Relaxed structures: HfTa4C5

One point defect at a time was put into HfTa4C5: C vacancy (next to 6 Ta); Ta vacancy (site 2 of 2). The perfect cell has 30 atoms. Its lattice was held, and the atoms relaxed.

A neutral Ta vacancy (site 2 of 2) in HfTa4C5 (C2/m), 30-atom cell, relaxed in PBEsol (GPAW):
29
Lattice="5.2468 -4.7438 -0.0007 5.2468 4.7438 -0.0007 -3.8168 0 6.7461" pbc="T T T"
C 5.251 -1.582 0.004
C 5.251 1.582 0.004
Ta 3.918 -3.21 0.691
Ta 3.777 0 0.712
Ta 3.918 3.21 0.691
C 2.421 -1.623 1.282
C 7.645 0 1.326
C 2.421 1.623 1.282
Ta 6.208 -1.644 2.009
Ta 6.208 1.644 2.009
C 4.784 -3.112 2.7
C 4.789 0 2.672
C 4.784 3.112 2.7
Hf -1.876 0 3.344
Hf 3.257 -1.544 3.364
Hf 3.257 1.544 3.364
C 1.856 -3.165 4.061
C 1.856 3.165 4.061
C 1.863 0 4.169
Ta 0.445 -1.566 4.696
Ta 5.684 0 4.651
Ta 0.445 1.566 4.696
C 4.297 -1.566 5.427
C -0.951 0 5.426
C 4.297 1.566 5.427
Ta 2.868 -3.193 6.11
Ta 2.875 0 6.127
Ta 2.868 3.193 6.11
C 6.678 0 6.687
